Relaxed structures from a DFT study of Ti on B's site in BP (F-43m)

They can include metastable forms and reference structures, such as a clean host or a free molecule. Learned potentials proposed many of the starting structures, and made any amorphous part.

A periodic cell (B26P27Ti, charge -2, net moment 3 μB), relaxed in HSE06:
54
Lattice="-6.8043 0 6.8043 0 6.8043 6.8043 -6.8043 6.8043 0" pbc="T T T"
B -2.284 4.521 2.288
B -4.537 6.798 2.314
B -6.811 9.073 2.313
P -3.427 3.38 3.414
P -5.688 5.657 3.399
P -7.954 7.923 3.4
B -4.552 4.534 4.55
B -9.078 9.059 4.549
B -6.817 6.794 4.553
B -2.31 6.792 4.551
B -4.548 9.062 4.556
B -6.818 11.299 4.55
P -5.693 3.464 5.682
P -3.413 5.649 5.678
P -7.952 5.659 5.684
P -10.15 7.919 5.682
P -5.684 7.927 5.682
P -7.961 10.198 5.678
Ti -5.754 1.051 5.763
B -6.828 4.536 6.838
B -9.075 6.784 6.837
B -4.549 6.791 6.822
B -6.821 9.062 6.821
B -2.303 9.068 6.814
B -9.066 11.348 6.837
B -4.542 11.306 6.813
B -11.286 9.13 6.923
P -3.407 7.924 7.949
P -5.687 10.205 7.948
P -7.901 12.517 7.878
P -7.952 3.374 7.95
P -10.235 5.659 7.95
P -5.685 5.658 7.952
P -7.953 7.925 7.951
P -10.175 10.239 7.951
P -12.433 7.982 8.063
B -6.834 6.777 9.082
B -9.083 9.064 9.094
B -4.554 9.057 9.077
B -11.35 11.332 9.093
B -6.839 11.356 9.062
B -9.061 13.578 9.064
P -5.699 7.912 10.149
P -7.958 5.652 10.231
P -10.216 7.917 10.223
P -12.498 10.199 10.221
P -7.948 10.227 10.182
P -10.186 12.468 10.182
B -6.928 9.108 11.3
B -11.309 13.485 11.298
B -9.084 11.33 11.357
P -8.063 7.941 12.46
P -10.217 10.196 12.494
P -12.468 12.349 12.454

A periodic cell (B26P27Ti, charge +2, net moment 1 μB), relaxed in HSE06:
54
Lattice="-6.8043 0 6.8043 0 6.8043 6.8043 -6.8043 6.8043 0" pbc="T T T"
Ti -0.431 0.441 0.553
P -3.386 3.386 3.373
P -5.66 5.66 3.389
P -7.903 7.907 3.392
B -2.251 2.253 4.497
B -4.523 4.52 4.507
B -6.782 6.784 4.526
B -2.291 6.763 4.476
B -4.572 0.007 4.566
P -5.661 3.407 5.642
P -3.409 5.659 5.641
P -10.174 7.922 5.64
P -7.92 10.176 5.64
P -7.926 5.662 5.656
P -5.66 7.928 5.657
B -4.464 2.312 6.724
B -2.311 4.464 6.723
B -6.784 4.532 6.781
B -11.369 4.567 6.802
B -9.054 6.796 6.79
B -4.53 6.786 6.781
B -6.794 9.056 6.79
P -7.908 3.399 7.904
P -10.178 5.653 7.915
P -5.663 5.666 7.923
P -7.925 7.926 7.921
P -3.397 7.912 7.904
P -5.653 10.181 7.916
P -10.2 10.203 7.954
P -12.139 8.142 8.107
P -8.138 12.142 8.098
B -9.054 4.513 9.055
B -4.541 4.544 9.071
B -11.268 6.761 9.099
B -6.795 6.797 9.056
B -13.565 9.099 9.086
B -9.052 9.053 9.063
B -4.513 9.056 9.055
B -6.765 11.268 9.096
B -9.093 13.571 9.083
P -7.923 5.654 10.179
P -10.19 7.935 10.214
P -5.654 7.926 10.18
P -12.464 10.246 10.248
P -7.931 10.191 10.214
P -10.241 12.468 10.247
B -11.333 9.072 11.341
B -6.769 9.093 11.282
B -9.069 11.334 11.339
B -6.807 4.576 11.371
P -8.053 8.048 12.228
P -10.231 10.234 12.475
P -12.565 12.571 12.568
B -9.083 9.084 13.561

A periodic cell (B26P27Ti, charge +1), relaxed in DD-RSH-CAM:
54
Lattice="-6.8043 0 6.8043 0 6.8043 6.8043 -6.8043 6.8043 0" pbc="T T T"
Ti -0.469 0.474 0.526
B -6.759 4.458 2.314
B -4.457 6.757 2.316
P -3.384 3.385 3.377
P -5.655 5.655 3.393
P -7.903 7.907 3.392
B -9.067 4.535 4.535
B -4.519 4.518 4.524
B -6.78 6.782 4.535
B -2.295 6.767 4.474
B -9.054 9.057 4.51
B -4.534 9.07 4.536
B -4.569 0.003 4.569
P -5.66 3.395 5.647
P -3.396 5.658 5.647
P -10.18 7.921 5.641
P -7.918 10.182 5.641
P -7.927 5.66 5.655
P -5.658 7.928 5.656
B -4.467 2.304 6.753
B -6.782 4.529 6.787
B -2.303 4.466 6.753
B -9.055 6.795 6.797
B -4.526 6.784 6.787
B -6.794 9.056 6.797
P -7.913 3.395 7.899
P -10.184 5.652 7.915
P -5.659 5.662 7.921
P -7.926 7.927 7.922
P -3.392 7.916 7.899
P -10.2 10.201 7.929
P -5.652 10.186 7.915
P -12.172 8.081 8.086
P -8.08 12.173 8.082
B -9.055 4.513 9.058
B -6.793 6.795 9.059
B -13.568 9.09 9.092
B -9.056 9.058 9.067
B -4.511 9.057 9.057
B -11.339 11.341 9.073
B -9.086 13.574 9.09
P -7.923 5.653 10.178
P -10.193 7.928 10.205
P -5.652 7.927 10.178
P -12.47 10.24 10.231
P -7.925 10.194 10.203
P -10.237 12.473 10.231
B -6.771 9.099 11.278
B -6.803 4.572 11.374
P -8.065 8.063 12.207
P -10.239 10.241 12.461
P -12.573 12.58 12.554
B -9.094 9.097 13.555
B -11.376 11.378 13.605

A periodic cell (B26P27Ti, net moment 1 μB), relaxed in DD-RSH-CAM:
54
Lattice="-6.8043 0 6.8043 0 6.8043 6.8043 -6.8043 6.8043 0" pbc="T T T"
Ti -0.656 0.612 0.593
B -6.75 4.446 2.316
B -4.461 6.768 2.31
P -3.373 3.379 3.375
P -5.641 5.646 3.387
P -7.904 7.907 3.402
B -9.061 4.531 4.531
B -4.506 4.513 4.53
B -6.771 6.774 4.531
B -9.052 9.053 4.524
P -5.643 3.377 5.649
P -3.373 5.649 5.649
P -7.922 5.655 5.655
P -10.191 7.921 5.651
P -5.652 7.924 5.653
P -7.916 10.191 5.65
B -6.772 4.519 6.782
B -9.054 6.791 6.796
B -4.517 6.774 6.781
B -11.279 9.092 6.79
B -6.787 9.054 6.797
B -9.089 11.279 6.791
P -7.904 3.388 7.894
P -10.192 5.652 7.913
P -5.65 5.653 7.918
P -7.924 7.925 7.921
P -3.381 7.903 7.89
P -10.197 10.198 7.927
P -5.641 10.187 7.911
P -12.235 8.017 8.057
P -8.016 12.197 8.086
B -9.052 4.509 9.048
B -4.496 9.052 9.048
B -6.786 6.79 9.054
B -13.554 9.088 9.107
B -9.054 9.057 9.068
B -11.332 11.335 9.079
B -9.086 13.549 9.111
P -7.919 5.649 10.176
P -10.196 7.922 10.196
P -5.639 7.921 10.171
P -12.475 10.239 10.233
P -7.912 10.194 10.195
P -10.239 12.475 10.241
B -9.096 6.776 11.267
B -11.334 9.069 11.336
B -6.759 9.101 11.254
B -13.597 11.381 11.38
B -11.381 13.599 11.383
P -8.057 8.086 12.158
P -10.245 10.251 12.457
P -12.606 12.606 12.578
B -9.095 9.105 13.51
B -11.391 11.394 13.589

A periodic cell (B26P27Ti, charge -1, net moment 2 μB), relaxed in DD-RSH-CAM:
54
Lattice="-6.8043 0 6.8043 0 6.8043 6.8043 -6.8043 6.8043 0" pbc="T T T"
B -2.28 4.524 2.287
B -4.531 6.806 2.308
B -6.806 9.074 2.308
P -3.42 3.384 3.409
P -5.687 5.661 3.394
P -7.95 7.923 3.397
B -4.546 4.542 4.543
B -9.066 9.061 4.545
B -6.815 6.795 4.55
B -2.307 6.791 4.558
B -4.547 9.063 4.557
B -6.818 11.306 4.562
P -5.685 3.48 5.685
P -3.412 5.649 5.682
P -7.952 5.661 5.68
P -10.133 7.921 5.686
P -5.683 7.926 5.679
P -7.961 10.199 5.682
Ti -5.765 1.038 5.779
B -6.835 4.54 6.838
B -9.069 6.78 6.84
B -4.548 6.792 6.82
B -6.817 9.062 6.819
B -2.3 9.067 6.81
B -9.079 11.334 6.838
B -4.538 11.311 6.808
B -11.286 9.135 6.876
P -7.952 3.374 7.948
P -10.231 5.659 7.948
P -5.687 5.66 7.949
P -7.951 7.928 7.949
P -3.403 7.922 7.946
P -5.686 10.207 7.944
P -7.917 12.496 7.89
P -12.482 7.93 8.039
P -10.188 10.226 7.964
B -6.839 6.775 9.082
B -9.081 9.06 9.1
B -4.546 9.063 9.068
B -11.359 11.333 9.099
B -6.833 11.354 9.063
B -9.063 13.581 9.067
P -5.694 7.916 10.124
P -7.958 5.653 10.239
P -10.213 7.918 10.228
P -12.497 10.2 10.229
P -7.941 10.232 10.182
P -10.187 12.47 10.184
B -6.905 9.1 11.294
B -11.309 13.528 11.289
B -9.084 11.329 11.358
P -8.052 7.916 12.488
P -10.217 10.194 12.491
P -12.508 12.367 12.505

A periodic cell (B26P27Ti, charge -3, net moment 2 μB), relaxed in DD-RSH-CAM:
54
Lattice="-6.8043 0 6.8043 0 6.8043 6.8043 -6.8043 6.8043 0" pbc="T T T"
B -4.513 4.515 0.061
B -4.553 2.282 2.27
B -6.841 4.541 2.3
B -9.046 6.806 2.26
B -6.808 9.052 2.262
P -3.411 3.413 3.406
P -5.686 5.686 3.396
P -7.946 7.948 3.392
B -4.482 0.092 4.518
B -0.093 4.485 4.521
B -9.078 4.551 4.555
B -4.552 4.554 4.556
B -6.817 6.817 4.553
B -9.081 9.082 4.569
B -4.552 9.08 4.556
P -5.68 3.402 5.677
P -7.951 5.686 5.68
P -3.4 5.681 5.678
P -10.224 7.969 5.688
P -5.687 7.952 5.679
P -7.97 10.226 5.689
B -6.814 4.545 6.822
B -9.094 6.823 6.829
B -4.545 6.815 6.823
B -6.824 9.095 6.829
B -11.341 9.097 6.851
B -9.092 11.345 6.854
P -7.946 3.393 7.937
P -10.237 5.691 7.946
P -3.391 7.947 7.937
P -10.226 10.229 7.936
P -5.691 10.238 7.945
P -7.934 12.467 7.944
P -5.682 5.682 7.955
P -12.462 7.95 7.954
P -7.957 7.957 7.95
B -9.084 4.556 9.076
B -11.343 6.842 9.106
B -6.82 6.82 9.106
B -9.093 9.094 9.097
B -11.355 11.355 9.104
P -7.964 5.68 10.219
P -10.218 7.94 10.22
P -5.679 7.965 10.218
P -12.531 10.186 10.192
P -7.938 10.219 10.217
P -10.18 12.529 10.188
B -9.091 6.841 11.347
B -6.84 9.093 11.347
P -11.94 11.939 11.895
P -7.939 7.943 12.445
P -10.191 10.191 12.507
Ti -13.161 13.168 13.207
B -9.053 9.057 13.593

A periodic cell (B26P27Ti, charge -2, net moment 3 μB), relaxed in DD-RSH-CAM:
54
Lattice="-6.8043 0 6.8043 0 6.8043 6.8043 -6.8043 6.8043 0" pbc="T T T"
B -2.284 4.521 2.288
B -4.537 6.799 2.314
B -6.811 9.073 2.313
P -3.427 3.38 3.413
P -5.688 5.657 3.399
P -7.954 7.923 3.399
B -4.551 4.534 4.549
B -9.078 9.06 4.549
B -6.817 6.794 4.553
B -2.309 6.792 4.553
B -4.549 9.062 4.557
B -6.817 11.3 4.551
P -5.693 3.466 5.68
P -3.413 5.649 5.678
P -7.952 5.659 5.684
P -10.148 7.919 5.681
P -5.684 7.927 5.682
P -7.961 10.198 5.677
Ti -5.75 1.055 5.759
B -6.828 4.536 6.839
B -9.075 6.784 6.838
B -4.549 6.791 6.822
B -6.821 9.062 6.821
B -2.302 9.067 6.814
B -9.067 11.347 6.837
B -4.542 11.307 6.813
B -11.286 9.13 6.922
P -3.407 7.924 7.949
P -5.687 10.205 7.948
P -7.899 12.519 7.874
P -7.952 3.374 7.951
P -10.235 5.658 7.951
P -5.685 5.658 7.952
P -7.953 7.925 7.951
P -10.175 10.238 7.95
P -12.437 7.978 8.061
B -6.834 6.777 9.083
B -9.084 9.063 9.094
B -4.554 9.058 9.077
B -11.35 11.332 9.093
B -6.838 11.356 9.062
B -9.06 13.578 9.064
P -5.698 7.912 10.146
P -7.958 5.652 10.231
P -10.215 7.916 10.223
P -12.498 10.199 10.222
P -7.947 10.226 10.182
P -10.186 12.469 10.182
B -6.928 9.107 11.3
B -11.31 13.485 11.298
B -9.084 11.33 11.358
P -8.06 7.935 12.467
P -10.217 10.196 12.494
P -12.475 12.351 12.461

A periodic cell (B26P27Ti, charge +2, net moment 1 μB), relaxed in DD-RSH-CAM:
54
Lattice="-6.8043 0 6.8043 0 6.8043 6.8043 -6.8043 6.8043 0" pbc="T T T"
Ti -0.435 0.445 0.557
P -3.386 3.386 3.373
P -5.66 5.659 3.389
P -7.902 7.906 3.391
B -2.251 2.253 4.496
B -4.523 4.52 4.508
B -6.781 6.783 4.526
B -2.291 6.763 4.476
B -4.574 0.007 4.567
P -5.661 3.406 5.642
P -3.409 5.659 5.64
P -10.174 7.921 5.639
P -7.919 10.176 5.639
P -7.926 5.661 5.656
P -5.66 7.928 5.656
B -4.463 2.312 6.723
B -2.311 4.464 6.721
B -6.784 4.532 6.781
B -11.37 4.569 6.801
B -9.054 6.795 6.79
B -4.529 6.785 6.781
B -6.793 9.055 6.79
P -7.908 3.398 7.904
P -10.178 5.652 7.915
P -5.663 5.666 7.922
P -7.924 7.926 7.921
P -3.396 7.912 7.903
P -5.652 10.181 7.915
P -10.2 10.202 7.953
P -12.139 8.14 8.106
P -8.136 12.142 8.097
B -9.054 4.513 9.056
B -4.541 4.544 9.071
B -11.266 6.76 9.1
B -6.794 6.797 9.056
B -13.565 9.099 9.087
B -9.051 9.053 9.063
B -4.513 9.056 9.055
B -6.764 11.267 9.097
B -9.093 13.572 9.083
P -7.922 5.654 10.179
P -10.19 7.934 10.215
P -5.654 7.926 10.18
P -12.464 10.246 10.248
P -7.93 10.191 10.214
P -10.242 12.468 10.247
B -11.333 9.072 11.34
B -6.769 9.093 11.282
B -9.069 11.334 11.339
B -6.806 4.577 11.372
P -8.053 8.047 12.229
P -10.232 10.235 12.475
P -12.57 12.576 12.573
B -9.084 9.085 13.56
